Computed properties of Sr2Hf3S8 (C2/m)

The starting structure is a calculated one from the Alexandria database (agm003355247).

Method
r2SCAN: meta-GGA DFT (our DFT code), gave the structure
HSE06: hybrid DFT (our DFT code), at the r2SCAN geometry
PBEsol: plane-wave DFT (our DFT code), relaxed for itself

Computing times, on virtual CPUs of a shared AMD EPYC server
Method | k-points | One run
r2SCAN (our DFT code) | 4×4×4 | 98 s on 1 CPU
PBEsol (our DFT code) | 4×4×4 | 53 s on 1 CPU
rSCAN (VASP) | 4×4×4 | not given
HSE06 (our DFT code) | 2×2×2 | 57 s on 1 CPU
DD-r2SCANH (VASP) | 2×2×2 | not given
One run is the wall time to compute the 13-atom cell from scratch, at fixed geometry with those k-points, plus any analysis of its bands, orbitals and charges, which differs between methods. One run of DD-r2SCANH (VASP) leaves out the run for its permittivity.

The formation energy's elemental references include the S8 molecule.

Structure
The crystal is monoclinic (C2/m). Its primitive cell in extended XYZ format, in Å:
13
Lattice="7.1638 -3.7855 -0.0051 7.1638 3.7855 -0.0051 -2.0694 0 6.1354" pbc="T T T"
S 0.635 0 2.466
S 11.623 0 3.659
S 4.442 0 3.362
S 7.816 0 2.764
S 6.808 -2.03 5.5
S 5.45 2.03 0.625
S 5.45 -2.03 0.625
S 6.808 2.03 5.5
Sr 2.04 0 5.115
Sr 10.218 0 1.01
Hf 0 0 0
Hf 6.129 -1.795 3.063
Hf 6.129 1.795 3.063

Sr has 6 S at 2.94 to 3.00 Å; Hf has 6 S at 2.48 to 2.67 Å.

Properties
Property | Method and value
Band gap (eV) | r2SCAN gives 2.04, HSE06 gives 2.61, PBEsol gives 1.55
Formation energy (eV/atom) | r2SCAN gives −2.043, PBEsol gives −1.791
Volume per atom (Å³) | r2SCAN gives 25.59, PBEsol gives 24.78
Mean static permittivity | r2SCAN gives 17.6, PBEsol gives 19.7
Bulk modulus (GPa) | PBEsol gives 55
Mean electronic permittivity | r2SCAN gives 5.63, PBEsol gives 6.62

In r2SCAN the gap is indirect; the valence edge is mainly S p; the conduction edge is mainly Hf d.

Stability
At 0 K, r2SCAN finds no imaginary vibration at the zone centre.